Relaxed structures: RuCo3NiSi10

In RuCo3NiSi10 at 12 GPa, every Ni atom was replaced by Pd or Pt. Each began in the structure of RuCo3NiSi10, and the atoms and the lattice relaxed at 12 GPa within its symmetry.

RuCo3PdSi10 (Cm), at 12 GPa, relaxed in r2SCAN:
{"group": "Cm", "cell": {"a": 12.231, "b": 3.672, "c": 9.261, "beta": 113.63}, "sites": [["Co", "2a", 0.0178, 0, 0.013], ["Co", "2a", 0.0836, 0.5, 0.3854], ["Co", "2a", 0.3015, 0.5, 0.201], ["Pd", "2a", 0.2155, 0, 0.7867], ["Ru", "2a", 0.3822, 0, 0.6138], ["Si", "2a", 0.0066, 0, 0.7627], ["Si", "2a", 0.0809, 0.5, 0.6243], ["Si", "2a", 0.1063, 0.5, 0.157], ["Si", "2a", 0.1709, 0, 0.509], ["Si", "2a", 0.2116, 0, 0.0608], ["Si", "2a", 0.2835, 0.5, 0.4334], ["Si", "2a", 0.3212, 0.5, 0.9727], ["Si", "2a", 0.3907, 0, 0.3479], ["Si", "2a", 0.4315, 0, 0.8878], ["Si", "2a", 0.4963, 0.5, 0.2445]]}

RuCo3PdSi10 (Cm), at 12 GPa, relaxed in PBEsol:
{"group": "Cm", "cell": {"a": 12.203, "b": 3.673, "c": 9.24, "beta": 113.58}, "sites": [["Co", "2a", 0.1986, 0, 0.799], ["Co", "2a", 0.4166, 0, 0.6146], ["Co", "2a", 0.482, 0.5, 0.9871], ["Pd", "2a", 0.2842, 0.5, 0.2137], ["Ru", "2a", 0.1181, 0.5, 0.3859], ["Si", "2a", 0.004, 0, 0.7558], ["Si", "2a", 0.0684, 0.5, 0.1119], ["Si", "2a", 0.1096, 0.5, 0.6519], ["Si", "2a", 0.1796, 0, 0.029], ["Si", "2a", 0.2157, 0, 0.565], ["Si", "2a", 0.2882, 0.5, 0.9399], ["Si", "2a", 0.3294, 0.5, 0.4911], ["Si", "2a", 0.3935, 0, 0.8427], ["Si", "2a", 0.4184, 0, 0.3743], ["Si", "2a", 0.4936, 0.5, 0.2381]]}

RuCo3PtSi10 (Cm), at 12 GPa, relaxed in r2SCAN:
{"group": "Cm", "cell": {"a": 12.226, "b": 3.681, "c": 9.276, "beta": 113.85}, "sites": [["Co", "2a", 0.199, 0, 0.7997], ["Co", "2a", 0.4161, 0, 0.6151], ["Co", "2a", 0.4831, 0.5, 0.986], ["Pt", "2a", 0.2854, 0.5, 0.2139], ["Ru", "2a", 0.1161, 0.5, 0.3848], ["Si", "2a", 0.004, 0, 0.7555], ["Si", "2a", 0.0677, 0.5, 0.1112], ["Si", "2a", 0.1092, 0.5, 0.6525], ["Si", "2a", 0.1794, 0, 0.028], ["Si", "2a", 0.2159, 0, 0.5668], ["Si", "2a", 0.2895, 0.5, 0.9395], ["Si", "2a", 0.3288, 0.5, 0.4921], ["Si", "2a", 0.3942, 0, 0.8431], ["Si", "2a", 0.4184, 0, 0.3768], ["Si", "2a", 0.4932, 0.5, 0.235]]}

RuCo3PtSi10 (Cm), at 12 GPa, relaxed in PBEsol:
{"group": "Cm", "cell": {"a": 12.198, "b": 3.681, "c": 9.257, "beta": 113.75}, "sites": [["Co", "2a", 0.0172, 0, 0.0139], ["Co", "2a", 0.0836, 0.5, 0.3849], ["Co", "2a", 0.301, 0.5, 0.2004], ["Pt", "2a", 0.2149, 0, 0.7857], ["Ru", "2a", 0.3834, 0, 0.6154], ["Si", "2a", 0.0063, 0, 0.764], ["Si", "2a", 0.082, 0.5, 0.6242], ["Si", "2a", 0.1061, 0.5, 0.1572], ["Si", "2a", 0.1709, 0, 0.5075], ["Si", "2a", 0.2109, 0, 0.0602], ["Si", "2a", 0.2849, 0.5, 0.4349], ["Si", "2a", 0.32, 0.5, 0.9707], ["Si", "2a", 0.3905, 0, 0.3477], ["Si", "2a", 0.4326, 0, 0.8891], ["Si", "2a", 0.4957, 0.5, 0.2443]]}
